Relaxed structures: Ta5Nb5C2N3

The amount of Ge in Ta5Nb5C2N3 was varied, by putting it in place of one C atom (site 1 of 2) in cells of 45 and 30 atoms. In each cell the atoms and the lattice relaxed.

Ta5Nb5C2N3 (P3m1), relaxed in PBEsol (our DFT code):
{"group": "P3m1", "cell": {"a": 3.103, "c": 24.24}, "sites": [["C", "1a", 0, 0, 0.1], ["C", "1a", 0, 0, 0.699], ["N", "1a", 0, 0, 0.3006], ["N", "1a", 0, 0, 0.499], ["N", "1a", 0, 0, 0.9013], ["Nb", "1b", "1/3", "2/3", 0.1513], ["Nb", "1b", "1/3", "2/3", 0.548], ["Nb", "1b", "1/3", "2/3", 0.7504], ["Nb", "1c", "2/3", "1/3", 0.4495], ["Nb", "1c", "2/3", "1/3", 0.8514], ["Ta", "1b", "1/3", "2/3", 0.3504], ["Ta", "1b", "1/3", "2/3", 0.9502], ["Ta", "1c", "2/3", "1/3", 0.0493], ["Ta", "1c", "2/3", "1/3", 0.2511], ["Ta", "1c", "2/3", "1/3", 0.6484]]}

Ta5Nb5C2N3 (P3m1), relaxed in SG4 (VASP):
{"group": "P3m1", "cell": {"a": 3.101, "c": 24.247}, "sites": [["C", "1a", 0, 0, 0.1001], ["C", "1a", 0, 0, 0.6992], ["N", "1a", 0, 0, 0.3007], ["N", "1a", 0, 0, 0.4991], ["N", "1a", 0, 0, 0.901], ["Nb", "1b", "1/3", "2/3", 0.1513], ["Nb", "1b", "1/3", "2/3", 0.5479], ["Nb", "1b", "1/3", "2/3", 0.7503], ["Nb", "1c", "2/3", "1/3", 0.4497], ["Nb", "1c", "2/3", "1/3", 0.8513], ["Ta", "1b", "1/3", "2/3", 0.3506], ["Ta", "1b", "1/3", "2/3", 0.95], ["Ta", "1c", "2/3", "1/3", 0.0493], ["Ta", "1c", "2/3", "1/3", 0.251], ["Ta", "1c", "2/3", "1/3", 0.6484]]}

Ta5Nb5C2N3 (P3m1), relaxed in r2SCAN+SOC (our DFT code):
{"group": "P3m1", "cell": {"a": 3.114, "c": 24.44}, "sites": [["C", "1a", 0, 0, 0.0998], ["C", "1a", 0, 0, 0.6989], ["N", "1a", 0, 0, 0.3004], ["N", "1a", 0, 0, 0.4989], ["N", "1a", 0, 0, 0.9019], ["Nb", "1b", "1/3", "2/3", 0.1514], ["Nb", "1b", "1/3", "2/3", 0.5486], ["Nb", "1b", "1/3", "2/3", 0.7505], ["Nb", "1c", "2/3", "1/3", 0.4489], ["Nb", "1c", "2/3", "1/3", 0.8512], ["Ta", "1b", "1/3", "2/3", 0.3505], ["Ta", "1b", "1/3", "2/3", 0.9508], ["Ta", "1c", "2/3", "1/3", 0.0492], ["Ta", "1c", "2/3", "1/3", 0.2506], ["Ta", "1c", "2/3", "1/3", 0.6484]]}

Ta5Nb5C2N3 (P3m1), relaxed in HSE06 (our DFT code):
{"group": "P3m1", "cell": {"a": 3.104, "c": 24.331}, "sites": [["C", "1a", 0, 0, 0.1002], ["C", "1a", 0, 0, 0.699], ["N", "1a", 0, 0, 0.3008], ["N", "1a", 0, 0, 0.4989], ["N", "1a", 0, 0, 0.9012], ["Nb", "1b", "1/3", "2/3", 0.1514], ["Nb", "1b", "1/3", "2/3", 0.5479], ["Nb", "1b", "1/3", "2/3", 0.7501], ["Nb", "1c", "2/3", "1/3", 0.4495], ["Nb", "1c", "2/3", "1/3", 0.8512], ["Ta", "1b", "1/3", "2/3", 0.3508], ["Ta", "1b", "1/3", "2/3", 0.9501], ["Ta", "1c", "2/3", "1/3", 0.0495], ["Ta", "1c", "2/3", "1/3", 0.251], ["Ta", "1c", "2/3", "1/3", 0.6483]]}

Ge substituting for C (site 1 of 2) in Ta5Nb5C2N3 (P3m1), 16.7% Ge, relaxed in r2SCAN (our DFT code):
{"group": "P31m", "cell": {"a": 5.446, "c": 24.513}, "sites": [["C", "1a", 0, 0, 0.6977], ["C", "2b", "1/3", "2/3", 0.099], ["C", "2b", "1/3", "2/3", 0.6978], ["Ge", "1a", 0, 0, 0.1017], ["N", "1a", 0, 0, 0.3034], ["N", "1a", 0, 0, 0.4998], ["N", "1a", 0, 0, 0.899], ["N", "2b", "1/3", "2/3", 0.3036], ["N", "2b", "1/3", "2/3", 0.4998], ["N", "2b", "1/3", "2/3", 0.8989], ["Nb", "3c", 0, 0.3331, 0.7487], ["Nb", "3c", 0, 0.3334, 0.5485], ["Nb", "3c", 0, 0.3649, 0.1562], ["Nb", "3c", 0, 0.6665, 0.8488], ["Nb", "3c", 0, 0.6667, 0.4507], ["Ta", "3c", 0, 0.3329, 0.9471], ["Ta", "3c", 0, 0.3332, 0.3529], ["Ta", "3c", 0, 0.6392, 0.0444], ["Ta", "3c", 0, 0.6667, 0.6479], ["Ta", "3c", 0, 0.6672, 0.2546]]}

Ge substituting for C (site 1 of 2) in Ta5Nb5C2N3 (P3m1), 16.7% Ge, relaxed in PBEsol (our DFT code):
{"group": "P31m", "cell": {"a": 5.423, "c": 24.321}, "sites": [["C", "1a", 0, 0, 0.6979], ["C", "2b", "1/3", "2/3", 0.0994], ["C", "2b", "1/3", "2/3", 0.6979], ["Ge", "1a", 0, 0, 0.1019], ["N", "1a", 0, 0, 0.3036], ["N", "1a", 0, 0, 0.4999], ["N", "1a", 0, 0, 0.8984], ["N", "2b", "1/3", "2/3", 0.3037], ["N", "2b", "1/3", "2/3", 0.4999], ["N", "2b", "1/3", "2/3", 0.8984], ["Nb", "3c", 0, 0.3331, 0.7485], ["Nb", "3c", 0, 0.3334, 0.548], ["Nb", "3c", 0, 0.3662, 0.1562], ["Nb", "3c", 0, 0.6666, 0.8491], ["Nb", "3c", 0, 0.6666, 0.4514], ["Ta", "3c", 0, 0.3328, 0.9465], ["Ta", "3c", 0, 0.3333, 0.3528], ["Ta", "3c", 0, 0.6383, 0.0445], ["Ta", "3c", 0, 0.6668, 0.648], ["Ta", "3c", 0, 0.6673, 0.255]]}

Ge substituting for C (site 1 of 2) in Ta5Nb5C2N3 (P3m1), 16.7% Ge, relaxed in SG4 (VASP):
{"group": "P31m", "cell": {"a": 5.42, "c": 24.331}, "sites": [["C", "1a", 0, 0, 0.698], ["C", "2b", "1/3", "2/3", 0.0995], ["C", "2b", "1/3", "2/3", 0.6981], ["Ge", "1a", 0, 0, 0.102], ["N", "1a", 0, 0, 0.3036], ["N", "1a", 0, 0, 0.5], ["N", "1a", 0, 0, 0.8981], ["N", "2b", "1/3", "2/3", 0.3038], ["N", "2b", "1/3", "2/3", 0.5], ["N", "2b", "1/3", "2/3", 0.8981], ["Nb", "3c", 0, 0.3331, 0.7485], ["Nb", "3c", 0, 0.3334, 0.5479], ["Nb", "3c", 0, 0.3664, 0.1561], ["Nb", "3c", 0, 0.6665, 0.849], ["Nb", "3c", 0, 0.6666, 0.4516], ["Ta", "3c", 0, 0.3328, 0.9464], ["Ta", "3c", 0, 0.3333, 0.3529], ["Ta", "3c", 0, 0.6384, 0.0445], ["Ta", "3c", 0, 0.6668, 0.648], ["Ta", "3c", 0, 0.6674, 0.255]]}

Ge substituting for C (site 1 of 2) in Ta5Nb5C2N3 (P3m1), 16.7% Ge, relaxed in r2SCAN+SOC (our DFT code):
{"group": "P31m", "cell": {"a": 5.445, "c": 24.504}, "sites": [["C", "1a", 0, 0, 0.6977], ["C", "2b", "1/3", "2/3", 0.099], ["C", "2b", "1/3", "2/3", 0.6977], ["Ge", "1a", 0, 0, 0.1017], ["N", "1a", 0, 0, 0.3035], ["N", "1a", 0, 0, 0.4998], ["N", "1a", 0, 0, 0.899], ["N", "2b", "1/3", "2/3", 0.3036], ["N", "2b", "1/3", "2/3", 0.4998], ["N", "2b", "1/3", "2/3", 0.8989], ["Nb", "3c", 0, 0.3331, 0.7487], ["Nb", "3c", 0, 0.3333, 0.5485], ["Nb", "3c", 0, 0.365, 0.1562], ["Nb", "3c", 0, 0.6666, 0.8488], ["Nb", "3c", 0, 0.6667, 0.4507], ["Ta", "3c", 0, 0.3329, 0.9472], ["Ta", "3c", 0, 0.3332, 0.3529], ["Ta", "3c", 0, 0.6391, 0.0444], ["Ta", "3c", 0, 0.6667, 0.6479], ["Ta", "3c", 0, 0.6672, 0.2546]]}

Ge substituting for C (site 1 of 2) in Ta5Nb5C2N3 (P3m1), 16.7% Ge, relaxed in HSE06 (our DFT code):
{"group": "P31m", "cell": {"a": 5.429, "c": 24.406}, "sites": [["C", "1a", 0, 0, 0.302], ["C", "2b", "1/3", "2/3", 0.3019], ["C", "2b", "1/3", "2/3", 0.9006], ["Ge", "1a", 0, 0, 0.898], ["N", "1a", 0, 0, 0.1016], ["N", "1a", 0, 0, 0.5001], ["N", "1a", 0, 0, 0.6965], ["N", "2b", "1/3", "2/3", 0.1017], ["N", "2b", "1/3", "2/3", 0.5001], ["N", "2b", "1/3", "2/3", 0.6963], ["Nb", "3c", 0, 0.3334, 0.151], ["Nb", "3c", 0, 0.3335, 0.5485], ["Nb", "3c", 0, 0.6341, 0.8441], ["Nb", "3c", 0, 0.6665, 0.4521], ["Nb", "3c", 0, 0.6669, 0.2515], ["Ta", "3c", 0, 0.3326, 0.7451], ["Ta", "3c", 0, 0.3332, 0.3519], ["Ta", "3c", 0, 0.3612, 0.9553], ["Ta", "3c", 0, 0.6669, 0.6471], ["Ta", "3c", 0, 0.6671, 0.0536]]}

Ge substituting for C (site 1 of 2) in Ta5Nb5C2N3 (P3m1), 25% Ge, relaxed in r2SCAN (our DFT code):
30
Lattice="3.1134 0 0 -1.5567 2.6963 0 0 0 50.3058" pbc="T T T"
Ta 1.557 0.899 0.502
Ge 0 0 2.532
Nb 0 1.798 4.559
Ta 1.557 0.899 6.895
N 0 0 8.11
Ta 0 1.798 9.346
Nb 1.557 0.899 11.753
N 0 0 12.972
Nb 0 1.798 14.185
Ta 1.557 0.899 16.622
C 0 0 17.858
Nb 0 1.798 19.122
Nb 1.557 0.899 21.576
N 0 0 22.818
Ta 0 1.798 24.017
Ta 1.557 0.899 26.423
C 0 0 27.659
Nb 0 1.798 28.922
Ta 1.557 0.899 31.346
N 0 0 32.568
Ta 0 1.798 33.795
Nb 1.557 0.899 36.192
N 0 0 37.416
Nb 0 1.798 38.632
Ta 1.557 0.899 41.076
C 0 0 42.309
Nb 0 1.798 43.568
Nb 1.557 0.899 46.033
N 0 0 47.292
Ta 0 1.798 48.488

Ge substituting for C (site 1 of 2) in Ta5Nb5C2N3 (P3m1), 25% Ge, relaxed in PBEsol (our DFT code):
30
Lattice="3.0998 0 0 -1.5499 2.6845 0 0 0 49.9522" pbc="T T T"
Ta 1.55 0.895 0.48
Ge 0 0 2.518
Nb 0 1.79 4.543
Ta 1.55 0.895 6.876
N 0 0 8.077
Ta 0 1.79 9.295
Nb 1.55 0.895 11.702
N 0 0 12.897
Nb 0 1.79 14.082
Ta 1.55 0.895 16.519
C 0 0 17.747
Nb 0 1.79 18.992
Nb 1.55 0.895 21.439
N 0 0 22.651
Ta 0 1.79 23.837
Ta 1.55 0.895 26.241
C 0 0 27.47
Nb 0 1.79 28.717
Ta 1.55 0.895 31.134
N 0 0 32.337
Ta 0 1.79 33.548
Nb 1.55 0.895 35.947
N 0 0 37.148
Nb 0 1.79 38.337
Ta 1.55 0.895 40.774
C 0 0 42.002
Nb 0 1.79 43.245
Nb 1.55 0.895 45.697
N 0 0 46.923
Ta 0 1.79 48.108

Ge substituting for C (site 1 of 2) in Ta5Nb5C2N3 (P3m1), 25% Ge, relaxed in SG4 (VASP):
30
Lattice="3.0976 0 0 -1.5488 2.6826 0 0 0 49.9819" pbc="T T T"
Ta 1.549 0.894 0.476
Ge 0 0 2.52
Nb 0 1.788 4.549
Ta 1.549 0.894 6.884
N 0 0 8.087
Ta 0 1.788 9.308
Nb 1.549 0.894 11.717
N 0 0 12.909
Nb 0 1.788 14.092
Ta 1.549 0.894 16.532
C 0 0 17.764
Nb 0 1.788 19.004
Nb 1.549 0.894 21.452
N 0 0 22.659
Ta 0 1.788 23.85
Ta 1.549 0.894 26.258
C 0 0 27.491
Nb 0 1.788 28.732
Ta 1.549 0.894 31.152
N 0 0 32.358
Ta 0 1.788 33.571
Nb 1.549 0.894 35.971
N 0 0 37.169
Nb 0 1.788 38.355
Ta 1.549 0.894 40.796
C 0 0 42.026
Nb 0 1.788 43.265
Nb 1.549 0.894 45.717
N 0 0 46.938
Ta 0 1.788 48.127

Ge substituting for C (site 1 of 2) in Ta5Nb5C2N3 (P3m1), 25% Ge, relaxed in r2SCAN+SOC (our DFT code):
30
Lattice="3.1116 0 0 -1.5558 2.6947 0 0 0 50.3302" pbc="T T T"
Ta 1.556 0.898 0.496
Ge 0 0 2.53
Nb 0 1.796 4.565
Ta 1.556 0.898 6.907
N 0 0 8.122
Ta 0 1.796 9.357
Nb 1.556 0.898 11.765
N 0 0 12.985
Nb 0 1.796 14.198
Ta 1.556 0.898 16.635
C 0 0 17.871
Nb 0 1.796 19.135
Nb 1.556 0.898 21.59
N 0 0 22.832
Ta 0 1.796 24.031
Ta 1.556 0.898 26.437
C 0 0 27.672
Nb 0 1.796 28.936
Ta 1.556 0.898 31.36
N 0 0 32.581
Ta 0 1.796 33.807
Nb 1.556 0.898 36.206
N 0 0 37.43
Nb 0 1.796 38.647
Ta 1.556 0.898 41.09
C 0 0 42.323
Nb 0 1.796 43.583
Nb 1.556 0.898 46.048
N 0 0 47.308
Ta 0 1.796 48.506

Ge substituting for C (site 1 of 2) in Ta5Nb5C2N3 (P3m1), 25% Ge, relaxed in HSE06 (our DFT code):
30
Lattice="3.1033 0 0 -1.5516 2.6875 0 0 0 50.1056" pbc="T T T"
Ta 1.552 0.896 0.49
Ge 0 0 2.533
Nb 0 1.792 4.557
Ta 1.552 0.896 6.894
N 0 0 8.098
Ta 0 1.792 9.323
Nb 1.552 0.896 11.739
N 0 0 12.933
Nb 0 1.792 14.121
Ta 1.552 0.896 16.564
C 0 0 17.798
Nb 0 1.792 19.044
Nb 1.552 0.896 21.496
N 0 0 22.714
Ta 0 1.792 23.906
Ta 1.552 0.896 26.325
C 0 0 27.559
Nb 0 1.792 28.805
Ta 1.552 0.896 31.23
N 0 0 32.443
Ta 0 1.792 33.661
Nb 1.552 0.896 36.058
N 0 0 37.259
Nb 0 1.792 38.454
Ta 1.552 0.896 40.902
C 0 0 42.133
Nb 0 1.792 43.374
Nb 1.552 0.896 45.839
N 0 0 47.073
Ta 0 1.792 48.259
